Relaxed structures: CaNi4Sn6

Films of CaNi4Sn6 were cut with (001) or (100) faces. Each has the bulk's composition, and bare surfaces. Indices refer to the conventional cell of the ordered crystal (I-42m). The in-plane lattice was held at the bulk's, and all atoms relaxed.

CaNi4Sn6 (I-42m), relaxed in PBEsol:
{"group": "I-42m", "cell": {"a": 6.703, "c": 9.359}, "sites": [["Ca", "2a", 0, 0, 0], ["Ni", "8i", 0.1668, 0.1668, 0.4258], ["Sn", "4c", 0, 0.5, 0], ["Sn", "8i", 0.1804, 0.1804, 0.7081]]}

The (001) surface of CaNi4Sn6 (I-42m), 9.4 Å film, relaxed in r2SCAN:
22
Lattice="6.7464 0 0 0 6.7464 0 0 0 21.5749" pbc="T T F"
Sn 5.663 1.083 6.314
Sn 1.083 5.663 6.314
Ca 3.373 3.373 7.785
Ni 0.981 0.981 7.963
Ni 5.766 5.766 7.963
Sn 3.373 0 8.211
Sn 0 3.373 8.211
Ni 5.514 1.232 9.157
Ni 1.232 5.514 9.157
Sn 1.092 1.092 10.476
Sn 5.655 5.655 10.476
Sn 4.465 2.282 11.099
Sn 2.282 4.465 11.099
Ni 2.141 2.141 12.418
Ni 4.606 4.606 12.418
Sn 3.373 0 13.364
Sn 0 3.373 13.364
Ni 4.354 2.392 13.611
Ni 2.392 4.354 13.611
Ca 0 0 13.79
Sn 2.29 2.29 15.261
Sn 4.456 4.456 15.261

The (001) surface of CaNi4Sn6 (I-42m), 9.4 Å film, relaxed in PBEsol:
22
Lattice="6.7028 0 0 0 6.7028 0 0 0 21.5749" pbc="T T F"
Sn 5.618 1.085 6.323
Sn 1.085 5.618 6.323
Ca 3.351 3.351 7.883
Ni 0.977 0.977 7.961
Ni 5.726 5.726 7.961
Sn 3.351 0 8.227
Sn 0 3.351 8.227
Ni 5.485 1.217 9.151
Ni 1.217 5.485 9.151
Sn 1.102 1.102 10.471
Sn 5.601 5.601 10.471
Sn 4.453 2.25 11.104
Sn 2.25 4.453 11.104
Ni 2.134 2.134 12.424
Ni 4.569 4.569 12.424
Sn 3.351 0 13.348
Sn 0 3.351 13.348
Ni 4.328 2.375 13.614
Ni 2.375 4.328 13.614
Ca 0 0 13.692
Sn 2.267 2.267 15.252
Sn 4.436 4.436 15.252

The (100) surface of CaNi4Sn6 (I-42m), 10.1 Å film, relaxed in r2SCAN:
33
Lattice="6.7464 0 0 0 9.4122 0 0 0 22.1211" pbc="T T F"
Sn 2.332 1.927 6.441
Sn 4.414 7.486 6.441
Ni 4.429 0.58 6.815
Ni 2.317 8.832 6.815
Sn 0 0 7.451
Sn 0 4.706 7.583
Ca 3.373 4.706 7.566
Sn 4.628 1.987 8.837
Sn 2.118 7.425 8.837
Ni 2.225 0.7 8.925
Ni 4.521 8.712 8.925
Sn 1.181 2.796 9.763
Sn 5.565 6.616 9.763
Ni 5.61 3.992 9.959
Ni 1.136 5.42 9.959
Ca 0 0 11.061
Sn 3.373 0 11.061
Sn 3.373 4.706 11.061
Ni 1.136 3.992 12.162
Ni 5.61 5.42 12.162
Sn 5.565 2.796 12.359
Sn 1.181 6.616 12.359
Ni 4.521 0.7 13.196
Ni 2.225 8.712 13.196
Sn 2.118 1.987 13.284
Sn 4.628 7.425 13.284
Sn 0 4.706 14.538
Ca 3.373 4.706 14.555
Sn 0 0 14.67
Ni 2.317 0.58 15.306
Ni 4.429 8.832 15.306
Sn 4.414 1.927 15.68
Sn 2.332 7.486 15.68

The (100) surface of CaNi4Sn6 (I-42m), 10.1 Å film, relaxed in PBEsol:
33
Lattice="6.7028 0 0 0 9.3584 0 0 0 22.1211" pbc="T T F"
Sn 2.281 1.93 6.498
Sn 4.422 7.429 6.498
Ni 4.392 0.597 6.832
Ni 2.311 8.761 6.832
Sn 0 0 7.488
Sn 0 4.679 7.578
Ca 3.351 4.679 7.629
Ni 2.215 0.679 8.929
Sn 4.604 1.988 8.864
Sn 2.099 7.37 8.864
Ni 4.487 8.679 8.929
Sn 1.178 2.76 9.775
Sn 5.525 6.599 9.775
Ni 5.589 3.992 9.966
Ni 1.114 5.367 9.966
Ca 0 0 11.061
Sn 3.351 0 11.061
Sn 3.351 4.679 11.061
Ni 1.114 3.992 12.155
Ni 5.589 5.367 12.155
Sn 5.525 2.76 12.346
Sn 1.178 6.599 12.346
Ni 4.487 0.679 13.192
Ni 2.215 8.679 13.192
Sn 2.099 1.988 13.257
Sn 4.604 7.37 13.257
Sn 0 4.679 14.543
Ca 3.351 4.679 14.492
Sn 0 0 14.633
Ni 2.311 0.597 15.289
Ni 4.392 8.761 15.289
Sn 4.422 1.93 15.623
Sn 2.281 7.429 15.623
